MgPb3Se4 (R-3m)

The starting structure is that of Pb3CdSe4 (R-3m), with Cd replaced by Mg.

The geometry is from PBE (Quantum ESPRESSO, 40 Ry cutoff) under symmetry constraints. Single-point runs followed with the hybrid HSE06 (VASP) and LAK (VASP). Values from the machine-learned potential MACE-MPA-0 follow a separate relaxation.

Computing times, on virtual CPUs of a shared server
Method | k-points | One run
PBE (Quantum ESPRESSO) | 7×7×7 | 2 min on 6 CPUs
LAK (VASP) | 7×7×7 | not given
HSE06 (VASP) | 4×4×4 | not given
MACE-MPA-0 | n/a | under 1 s on 1 CPU
One run is the wall time to compute the 8-atom cell from scratch, at fixed geometry with those k-points, plus any analysis of its bands, orbitals and charges, which differs between methods.

Spin-orbit coupling is left out of the properties listed below, though the crystal holds Pb.

data_MgPb3Se4
_symmetry_space_group_name_H-M 'R-3m'
_symmetry_Int_Tables_number 166
_cell_length_a 4.262
_cell_length_b 4.262
_cell_length_c 42.231
_cell_angle_alpha 90
_cell_angle_beta 90
_cell_angle_gamma 120
loop_
_atom_site_label
_atom_site_fract_x
_atom_site_fract_y
_atom_site_fract_z
Mg1 0 0 0
Se1 0 0 0.1229
Se2 0 0 0.3674
Pb1 0 0 0.2541
Pb2 0 0 0.5

Mg has 6 Se at 2.85 Å; Pb has 6 Se at 3.07 to 3.11 Å.

At 0 K, MACE-MPA-0 finds no imaginary vibration in a supercell of 32 atoms.

Property | Method and value
Band gap (eV) | PBE gives 0.41, HSE06 gives 0.87, LAK gives 1.02
Formation energy (eV/atom) | PBE gives −0.705, MACE-MPA-0 gives −0.709
Volume per atom (Å³) | PBE gives 27.68, MACE-MPA-0 gives 27.77
Bulk modulus (GPa) | MACE-MPA-0 gives 48
Harmonic-mean electron mass (m_e) | PBE gives 0.226, LAK gives 0.282
Harmonic-mean hole mass (m_e) | PBE gives 0.16, LAK gives 0.21

In PBE the gap is indirect; the valence edge is mainly Se p and Pb s. The tight-binding model GFN1-xTB disagrees on the bulk modulus, giving 81 GPa. Local-orbital BLYP in the program SIESTA disagrees on the volume per atom, giving 29.89 Å³.